Relaxed structures: LiZnNbO4

Biaxial strain was applied to LiZnNbO4 in the (100) plane. Positive strain is tensile. The atoms and the rest of the lattice relaxed, so that the only stress is the imposed one.

LiZnNbO4 (P4122), -1% biaxial strain in the (100) plane, relaxed in PBEsol (VASP):
{"group": "P222_1", "cell": {"a": 6.003, "b": 6.113, "c": 8.264}, "sites": [["Li", "2a", 0.2153, 0, 0.5], ["Li", "2c", 0, 0.2195, 0.75], ["Nb", "2b", 0.2126, 0.5, 0.5], ["Nb", "2d", 0.5, 0.2143, 0.75], ["O", "4e", 0.016, 0.263, 0.497], ["O", "4e", 0.2618, 0.0173, 0.7523], ["O", "4e", 0.2651, 0.4795, 0.736], ["O", "4e", 0.48, 0.2668, 0.5141], ["Zn", "4e", 0.2588, 0.2574, 0.1276]]}

LiZnNbO4 (P4122), -0.5% biaxial strain in the (100) plane, relaxed in PBEsol (VASP):
{"group": "P222_1", "cell": {"a": 6.033, "b": 6.088, "c": 8.306}, "sites": [["Li", "2a", 0.2169, 0, 0.5], ["Li", "2c", 0, 0.2191, 0.75], ["Nb", "2b", 0.2137, 0.5, 0.5], ["Nb", "2d", 0.5, 0.2144, 0.75], ["O", "4e", 0.0166, 0.2631, 0.4971], ["O", "4e", 0.2624, 0.0172, 0.7526], ["O", "4e", 0.2658, 0.4805, 0.7351], ["O", "4e", 0.4807, 0.2666, 0.5149], ["Zn", "4e", 0.2584, 0.2577, 0.1262]]}

LiZnNbO4 (P4122), +0.5% biaxial strain in the (100) plane, relaxed in PBEsol (VASP):
{"group": "P222_1", "cell": {"a": 6.039, "b": 6.094, "c": 8.389}, "sites": [["Li", "2a", 0.2178, 0, 0], ["Li", "2c", 0, 0.2202, 0.25], ["Nb", "2b", 0.2148, 0.5, 0], ["Nb", "2d", 0.5, 0.2155, 0.25], ["O", "4e", 0.017, 0.2638, 0.9966], ["O", "4e", 0.2631, 0.0176, 0.253], ["O", "4e", 0.2662, 0.4822, 0.2335], ["O", "4e", 0.4825, 0.2671, 0.0166], ["Zn", "4e", 0.2584, 0.2578, 0.6262]]}

LiZnNbO4 (P4122), +1% biaxial strain in the (100) plane, relaxed in PBEsol (VASP):
{"group": "P222_1", "cell": {"a": 6.016, "b": 6.124, "c": 8.431}, "sites": [["Li", "2a", 0.2169, 0, 0], ["Li", "2c", 0, 0.2217, 0.25], ["Nb", "2b", 0.2151, 0.5, 0], ["Nb", "2d", 0.5, 0.2163, 0.25], ["O", "4e", 0.0169, 0.2646, 0.9962], ["O", "4e", 0.2631, 0.0181, 0.2531], ["O", "4e", 0.2661, 0.4828, 0.2327], ["O", "4e", 0.4835, 0.2677, 0.0174], ["Zn", "4e", 0.2588, 0.2577, 0.6274]]}

LiZnNbO4 (P4122), +1% biaxial strain in the (100) plane, other dimensions held, relaxed in PBEsol (VASP):
{"group": "P222_1", "cell": {"a": 6.063, "b": 6.124, "c": 8.431}, "sites": [["Li", "2a", 0.2175, 0, 0], ["Li", "2c", 0, 0.2201, 0.25], ["Nb", "2b", 0.2155, 0.5, 0], ["Nb", "2d", 0.5, 0.2162, 0.25], ["O", "4e", 0.0177, 0.2652, 0.9956], ["O", "4e", 0.2644, 0.0184, 0.254], ["O", "4e", 0.2671, 0.4829, 0.2326], ["O", "4e", 0.4833, 0.268, 0.0174], ["Zn", "4e", 0.2588, 0.2581, 0.6263]]}
